Monoclinic Sr4IrPd from first principles

The starting structure is a calculated one from the Alexandria database (agm005808624).

Our DFT code relaxed the cell in r2SCAN, with our DFT code's soft PAW datasets, plane waves to 500 eV, Gaussian smearing of 0.1 eV. That geometry also served for the hybrid HSE06 (our DFT code). A copy was also relaxed with PBEsol (our DFT code) and the machine-learned potential PET-MAD-S 1.6.

Computing times, on virtual CPUs of a shared AMD EPYC server
Method | k-points | One run
r2SCAN (our DFT code) | 5×5×5 | 2.1 min on 1 CPU
r2SCAN (VASP) | 5×5×5 | not given
PBEsol (our DFT code) | 5×5×5 | 64 s on 1 CPU
r2SCAN+SOC (our DFT code) | 5×5×5 | 1.7 min on 4 CPUs
MS-B86bl (VASP) | 5×5×5 | not given
HSE06 (our DFT code) | 5×5×5 | 96 s on 8 CPUs
PET-MAD-S 1.6 | n/a | under 1 s on 1 CPU
One run is the wall time to compute the 12-atom cell from scratch, at fixed geometry with those k-points, plus any analysis of its bands, orbitals and charges, which differs between methods.

HSE06 tends to make a metal's bands too wide and its moments too large, so a GGA is often nearer to measurement. The density of states is a broadened average over interpolated bands, and can be 20% or more from the value at the Fermi level itself.

Property | Method and value
Formation energy (eV/atom) | r2SCAN gives −0.290, PBEsol gives −0.240, PET-MAD-S 1.6 gives −0.290
Volume per atom (Å³) | r2SCAN gives 32.72, PBEsol gives 31.11, PET-MAD-S 1.6 gives 32.41
Bulk modulus (GPa) | PBEsol gives 30
Density of states within 0.4 eV of E_F (states/eV per atom) | r2SCAN gives 0.48, HSE06 gives 0.42, PBEsol gives 0.49
Shear modulus (GPa) | PBEsol gives 10
Debye temperature from elasticity (K) | PBEsol gives 140

It has no band gap in r2SCAN. It has none in HSE06 either.

At 0 K, PBEsol finds no imaginary vibration at the zone centre, though PET-MAD-S 1.6 finds it unstable, with imaginary vibration at the zone centre (down to 29i cm⁻¹).

data_Sr4IrPd
_symmetry_space_group_name_H-M 'C2/c'
_symmetry_Int_Tables_number 15
_cell_length_a 8.831
_cell_length_b 13.462
_cell_length_c 6.82
_cell_angle_alpha 90
_cell_angle_beta 104.39
_cell_angle_gamma 90
loop_
_atom_site_label
_atom_site_fract_x
_atom_site_fract_y
_atom_site_fract_z
Sr1 0.0981 0.1729 0.5288
Sr2 0.2989 0.0661 0.0614
Pd1 0 0.3695 0.25
Ir1 0 0.0006 0.75